Crystal record: K2PdHg2Cl8 (C2/m)

K2PdHg2Cl8 was built from Tl2PdHg2Cl8 (C2/m) by replacing Tl by K.

Method
The geometry is from r2SCAN+rVV10 (our DFT code, 500 eV cutoff) under symmetry constraints. Single-point runs followed with the hybrid HSE06 (our DFT code). Values from rVV10 (our DFT code) follow a separate relaxation.

Computing times, on virtual CPUs of a shared AMD EPYC server
Method | k-points | One run
r2SCAN+rVV10 (our DFT code) | 5×5×3 | 1.7 min on 2 CPUs
r2SCAN+rVV10 (VASP) | 5×5×3 | not given
rVV10 (our DFT code) | 5×5×3 | 73 s on 1 CPU
rMS-RPBEl (VASP) | 5×5×3 | not given
r2SCAN (our DFT code) | 5×5×3 | 53 s on 1 CPU
DD-r2SCANH (our DFT code) | 3×3×2 | 79 s on 2 CPUs
HSE06 (our DFT code) | 3×3×2 | 73 s on 2 CPUs
One run is the wall time to compute the 13-atom cell from scratch, at fixed geometry with those k-points, plus any analysis of its bands, orbitals and charges, which differs between methods. One run of DD-r2SCANH (our DFT code) leaves out the run for its permittivity. Semilocal runs correct the energies, forces and stresses of HSE06 (our DFT code) for a coarse k-mesh, and a single run's time leaves them out.

Spin-orbit coupling is left out of the properties listed below, though the crystal holds Hg. The HSE06 k-mesh is coarse, which can put its gap about 0.05 eV off.

Structure
The crystal is monoclinic (C2/m). Its primitive cell in POSCAR format:
K2PdHg2Cl8
1.0
5.5862 -3.3096 0.0775
5.5862 3.3096 0.0775
-3.0422 0 8.992
Cl Pd Hg K
8 1 2 2
Direct
0.086 0.086 0.6951
0.914 0.914 0.3049
0.3541 0.3541 0.5017
0.6459 0.6459 0.4983
0.8936 0.3812 0.1316
0.1064 0.6188 0.8684
0.6188 0.1064 0.8684
0.3812 0.8936 0.1316
0 0 0
0.1346 0.1346 0.4016
0.8654 0.8654 0.5984
0.3985 0.3985 0.1692
0.6015 0.6015 0.8308

Stability
At 0 K, rVV10 finds no imaginary vibration at the zone centre.

Properties
Property | Method and value
Band gap (eV) | r2SCAN+rVV10 gives 1.87, HSE06 gives 3.19, rVV10 gives 1.44
Formation energy (eV/atom) | r2SCAN+rVV10 gives −1.299, rVV10 gives −1.198
Volume per atom (Å³) | r2SCAN+rVV10 gives 25.70, rVV10 gives 26.25
Bulk modulus (GPa) | rVV10 gives 20
Harmonic-mean hole mass (m_e) | HSE06 gives 2.16, rVV10 gives 3.29
Shear modulus (GPa) | rVV10 gives 9

In r2SCAN+rVV10 the gap is nearly direct; the valence edge is mainly Pd d and Cl p; the conduction edge is mainly Cl p and Pd d. The hybrid DD-r2SCANH in our DFT code disagrees on the band gap, giving 4.53 eV.